Orthorhombic Pt5Ru2Al7 from first principles

This crystal was derived from Ni5Cu2Al7 (Cmmm; itself made from NiAl by substitution) by replacing Ni by Pt, then replacing Cu by Ru.

We optimised the atoms and lattice with plane-wave r2SCAN in VASP, keeping the symmetry. For comparison we relaxed it with PBEsol (GPAW), the machine-learned potential PET-OMat-S and BEEF-vdW (VASP).

Computing times, on virtual CPUs of a shared Intel Xeon server
Method | k-points | One run
r2SCAN (VASP) | 9×7×7 | not given
PBEsol (GPAW) | 9×7×7 | 5.6 min on 8 CPUs
BEEF-vdW (VASP) | 9×7×7 | not given
PET-OMat-S | n/a | under 1 s on 1 CPU
One run is the wall time to compute the 14-atom cell from scratch, at fixed geometry with those k-points, plus any analysis of its bands, orbitals and charges, which differs between methods.

BEEF-vdW is a GGA with nonlocal correlation for dispersion forces, fitted with surface chemistry in mind. The density of states is a broadened average over interpolated bands, and can be 20% or more from the value at the Fermi level itself.

data_Pt5Ru2Al7
_symmetry_space_group_name_H-M 'Cmmm'
_symmetry_Int_Tables_number 65
_cell_length_a 4.103
_cell_length_b 28.773
_cell_length_c 3.304
_cell_angle_alpha 90
_cell_angle_beta 90
_cell_angle_gamma 90
loop_
_atom_site_label
_atom_site_fract_x
_atom_site_fract_y
_atom_site_fract_z
Al1 0 0.2126 0.5
Al2 0 0.3569 0.5
Al3 0 0.0736 0.5
Al4 0 0.5 0.5
Pt1 0 0.2847 0
Pt2 0 0.4291 0
Pt3 0 0 0
Ru1 0 0.1431 0

Property | r2SCAN | PBEsol | PET-OMat-S | BEEF-vdW
Formation energy (eV/atom) | −0.995 | −0.900 | −0.911 | −0.895
Volume per atom (Å³) | 13.93 | 13.92 | 14.27 | 14.36
Density of states within 0.4 eV of E_F (states/eV per atom) | 0.34 | 0.34 | n/a | 0.40

It has no band gap in r2SCAN, and the states at the Fermi level are mainly Pt d and Ru d.

At 0 K, PET-OMat-S finds it unstable against strain.